Relaxed structures: BaMgAg

In BaMgAg, one Mg atom in 8 was replaced by Li, In or Pb. All runs used one cell of 24 atoms, in which the atoms and the lattice relaxed.

BaMgAg (Pnma), relaxed in r2SCAN:
{"group": "Pnma", "cell": {"a": 8.125, "b": 4.901, "c": 9.279}, "sites": [["Ag", "4c", 0.2167, 0.75, 0.3837], ["Ba", "4c", 0.0362, 0.25, 0.1794], ["Mg", "4c", 0.1318, 0.25, 0.5574]]}

BaMgAg (Pnma), relaxed in PBEsol:
{"group": "Pnma", "cell": {"a": 7.993, "b": 4.872, "c": 8.973}, "sites": [["Ag", "4c", 0.2153, 0.75, 0.3832], ["Ba", "4c", 0.03, 0.25, 0.1798], ["Mg", "4c", 0.1382, 0.25, 0.5618]]}

BaMgAg (Pnma), relaxed in HSE06:
{"group": "Pnma", "cell": {"a": 8.185, "b": 4.988, "c": 9.279}, "sites": [["Ag", "4c", 0.2139, 0.75, 0.387], ["Ba", "4c", 0.032, 0.25, 0.1824], ["Mg", "4c", 0.1376, 0.25, 0.5594]]}

Li substituting for Mg in BaMgAg (Pnma), 1 in 8, relaxed in r2SCAN (doubtful: the result may have an error that comes from the set-up or the analysis):
24
Lattice="-8.2124 4.7458 -0.0249 8.2124 4.7458 0.0249 -0.0282 -4.7458 -9.5381" pbc="T T T"
Li -3.177 1.186 -9.134
Mg 5.152 1.186 -8.987
Ag -5.992 1.186 -8.473
Ag 2.279 1.186 -8.431
Ba -0.343 -1.167 -7.807
Ba -0.343 3.54 -7.807
Ba -4.416 3.522 -6.528
Ba 3.797 3.597 -6.503
Ag 6.395 1.186 -5.847
Ag -1.743 1.186 -5.709
Mg 1.122 1.186 -5.293
Mg 1.052 5.932 -5.291
Mg -1.076 -1.209 -4.236
Mg -1.076 3.582 -4.236
Ag -6.417 3.553 -3.719
Ag 1.795 3.566 -3.694
Ba -3.824 1.186 -3.046
Ba 4.418 1.186 -3.034
Ba 0.325 1.186 -1.732
Ba 0.304 5.932 -1.714
Ag -2.305 3.524 -1.115
Ag 5.907 3.595 -1.091
Mg -5.192 3.556 -0.527
Mg 3.021 3.562 -0.502

Li substituting for Mg in BaMgAg (Pnma), 1 in 8, relaxed in PBEsol (doubtful: the result may have an error that comes from the set-up or the analysis):
24
Lattice="-8.0385 4.7909 -0.0164 8.0385 4.7909 0.0164 -0.0191 -4.7909 -9.0855" pbc="T T T"
Li -3.037 1.198 -8.616
Mg 5.114 1.198 -8.498
Ag -5.84 1.198 -8.042
Ag 2.268 1.198 -8.016
Ba -0.263 -1.178 -7.438
Ba -0.263 3.574 -7.438
Ba -4.262 3.546 -6.209
Ba 3.776 3.641 -6.193
Ag 6.275 1.198 -5.61
Ag -1.692 1.198 -5.481
Mg 1.158 1.198 -5.096
Mg 1.078 5.989 -5.083
Mg -1.106 -1.22 -3.989
Mg -1.106 3.615 -3.989
Ag -6.295 3.588 -3.503
Ag 1.743 3.599 -3.487
Ba -3.802 1.198 -2.894
Ba 4.277 1.198 -2.909
Ba 0.256 1.198 -1.653
Ba 0.234 5.989 -1.626
Ag -2.274 3.563 -1.08
Ag 5.764 3.624 -1.064
Mg -5.135 3.602 -0.565
Mg 2.903 3.585 -0.548

Li substituting for Mg in BaMgAg (Pnma), 1 in 8, relaxed in HSE06 (doubtful: the result may have an error that comes from the set-up or the analysis):
24
Lattice="-8.2978 4.7958 -0.0221 8.2978 4.7958 0.0221 -0.0251 -4.7958 -9.5764" pbc="T T T"
Li -3.182 1.199 -9.147
Mg 5.243 1.199 -9.003
Ag -6.049 1.199 -8.507
Ag 2.316 1.199 -8.478
Ba -0.317 -1.182 -7.814
Ba -0.317 3.58 -7.814
Ba -4.446 3.562 -6.569
Ba 3.852 3.631 -6.547
Ag 6.463 1.199 -5.874
Ag -1.755 1.199 -5.728
Mg 1.166 1.199 -5.335
Mg 1.097 5.995 -5.331
Mg -1.121 -1.228 -4.235
Mg -1.121 3.626 -4.235
Ag -6.489 3.591 -3.737
Ag 1.809 3.603 -3.715
Ba -3.879 1.199 -3.035
Ba 4.445 1.199 -3.039
Ba 0.312 1.199 -1.762
Ba 0.295 5.995 -1.742
Ag -2.334 3.569 -1.106
Ag 5.963 3.625 -1.084
Mg -5.277 3.6 -0.55
Mg 3.021 3.594 -0.528

In substituting for Mg in BaMgAg (Pnma), 1 in 8, relaxed in r2SCAN:
24
Lattice="-8.096 4.9098 0.006 8.096 4.9098 -0.006 0.0066 -4.9098 -9.2355" pbc="T T T"
In -2.914 1.227 -8.7
Mg 5.106 1.227 -8.73
Ag -5.806 1.227 -8.142
Ag 2.308 1.227 -8.13
Ba -0.334 -1.21 -7.597
Ba -0.334 3.664 -7.597
Ba -4.335 3.647 -6.282
Ba 3.761 3.718 -6.288
Ag -1.735 1.227 -5.67
Ag 6.322 1.227 -5.718
Mg 1.086 1.227 -5.157
Mg 1.041 6.137 -5.151
Mg -1.064 -1.228 -4.071
Mg -1.064 3.683 -4.071
Ag -6.331 3.685 -3.516
Ag 1.765 3.68 -3.522
Ba -3.757 1.227 -2.961
Ba 4.353 1.227 -2.965
Ba 0.267 1.227 -1.665
Ba 0.309 6.137 -1.615
Ag -2.281 3.674 -1.115
Ag 5.815 3.691 -1.121
Mg -5.097 3.703 -0.519
Mg 2.999 3.662 -0.525

In substituting for Mg in BaMgAg (Pnma), 1 in 8, relaxed in PBEsol:
24
Lattice="-7.9539 4.8929 0.0099 7.9539 4.8929 -0.0099 0.0112 -4.8929 -8.9243" pbc="T T T"
In -2.812 1.223 -8.363
Mg 5.079 1.223 -8.398
Ag -5.676 1.223 -7.868
Ag 2.285 1.223 -7.864
Ba -0.265 -1.205 -7.334
Ba -0.265 3.652 -7.334
Ba -4.201 3.645 -6.071
Ba 3.752 3.695 -6.081
Ag -1.697 1.223 -5.492
Ag 6.231 1.223 -5.524
Mg 1.112 1.223 -5.016
Mg 1.084 6.116 -5.025
Mg -1.094 -1.22 -3.894
Mg -1.094 3.667 -3.894
Ag -6.232 3.672 -3.396
Ag 1.722 3.668 -3.406
Ba -3.732 1.223 -2.862
Ba 4.23 1.223 -2.853
Ba 0.209 1.223 -1.615
Ba 0.247 6.116 -1.572
Ag -2.261 3.665 -1.059
Ag 5.693 3.674 -1.069
Mg 2.886 3.66 -0.554
Mg -5.067 3.68 -0.545

In substituting for Mg in BaMgAg (Pnma), 1 in 8, relaxed in HSE06:
24
Lattice="-8.1613 4.9569 0.0112 8.1613 4.9569 -0.0112 0.0126 -4.9569 -9.3004" pbc="T T T"
Mg 5.19 1.239 -8.787
In -2.9 1.239 -8.74
Ag -5.831 1.239 -8.218
Ag 2.342 1.239 -8.212
Ba -0.311 -1.226 -7.624
Ba -0.311 3.704 -7.624
Ba 3.817 3.753 -6.361
Ba -4.345 3.682 -6.35
Ag -1.745 1.239 -5.71
Ag 6.387 1.239 -5.732
Mg 1.123 1.239 -5.206
Mg 1.089 6.196 -5.194
Mg -1.107 -1.239 -4.086
Mg -1.107 3.717 -4.086
Ag -6.389 3.719 -3.561
Ag 1.772 3.717 -3.572
Ba -3.796 1.239 -2.959
Ba 4.374 1.239 -2.956
Ba 0.244 1.239 -1.71
Ba 0.291 6.196 -1.648
Ag -2.307 3.722 -1.09
Ag 5.854 3.714 -1.101
Mg -5.172 3.736 -0.533
Mg 2.99 3.699 -0.544

Pb substituting for Mg in BaMgAg (Pnma), 1 in 8, relaxed in r2SCAN:
24
Lattice="-8.0832 4.958 0.0074 8.0832 4.958 -0.0074 0.0079 -4.958 -9.1918" pbc="T T T"
Mg 5.077 1.239 -8.685
Pb -2.867 1.239 -8.64
Ag -5.859 1.239 -8.112
Ag 2.312 1.239 -8.051
Ba -0.337 -1.24 -7.565
Ba -0.337 3.719 -7.565
Ba -4.321 3.644 -6.253
Ba 3.763 3.793 -6.26
Ag 6.285 1.24 -5.711
Ag -1.649 1.239 -5.538
Mg 1.148 1.239 -5.17
Mg 1.015 6.197 -5.108
Mg -1.067 -1.266 -4.044
Mg -1.067 3.744 -4.044
Ag -6.323 3.721 -3.495
Ag 1.76 3.716 -3.502
Ba 4.352 1.239 -2.964
Ba -3.78 1.239 -2.941
Ba 0.232 1.239 -1.706
Ba 0.317 6.197 -1.564
Ag -2.27 3.651 -1.16
Ag 5.813 3.786 -1.168
Mg -5.094 3.745 -0.524
Mg 2.989 3.692 -0.532

Pb substituting for Mg in BaMgAg (Pnma), 1 in 8, relaxed in PBEsol:
24
Lattice="-7.9647 4.9105 0.0161 7.9647 4.9105 -0.0161 0.018 -4.9105 -8.9293" pbc="T T T"
Pb -2.769 1.228 -8.352
Mg 5.075 1.228 -8.407
Ag -5.729 1.228 -7.88
Ag 2.3 1.228 -7.85
Ba -0.263 -1.229 -7.337
Ba -0.263 3.684 -7.337
Ba -4.207 3.629 -6.072
Ba 3.758 3.737 -6.088
Ag 6.217 1.228 -5.54
Ag -1.634 1.228 -5.406
Mg 1.16 1.228 -5.04
Mg 1.067 6.138 -5.011
Mg -1.095 -1.247 -3.896
Mg -1.095 3.703 -3.896
Ag -6.24 3.686 -3.396
Ag 1.725 3.68 -3.412
Ba -3.753 1.228 -2.854
Ba 4.245 1.228 -2.865
Ba 0.182 1.228 -1.657
Ba 0.265 6.138 -1.545
Ag -2.254 3.629 -1.096
Ag 5.711 3.737 -1.112
Mg 2.888 3.668 -0.559
Mg -5.077 3.698 -0.542

Pb substituting for Mg in BaMgAg (Pnma), 1 in 8, relaxed in HSE06:
24
Lattice="-8.1531 4.9986 0.0066 8.1531 4.9986 -0.0066 0.0071 -4.9986 -9.2569" pbc="T T T"
Pb -2.853 1.25 -8.677
Mg 5.162 1.25 -8.738
Ag -5.881 1.25 -8.219
Ag 2.347 1.25 -8.133
Ba -0.311 -1.258 -7.588
Ba -0.311 3.758 -7.588
Ba -4.331 3.666 -6.33
Ba 3.822 3.832 -6.337
Ag 6.342 1.25 -5.723
Ag -1.653 1.25 -5.571
Mg 1.196 1.25 -5.223
Mg 1.056 6.248 -5.146
Mg -1.119 -1.284 -4.061
Mg -1.119 3.783 -4.061
Ag 1.763 3.753 -3.555
Ag -6.391 3.745 -3.549
Ba -3.82 1.25 -2.937
Ba 4.364 1.25 -2.944
Ba 0.199 1.25 -1.764
Ba 0.293 6.248 -1.592
Ag -2.305 3.702 -1.121
Ag 5.848 3.796 -1.128
Mg 2.971 3.728 -0.552
Mg -5.182 3.77 -0.545
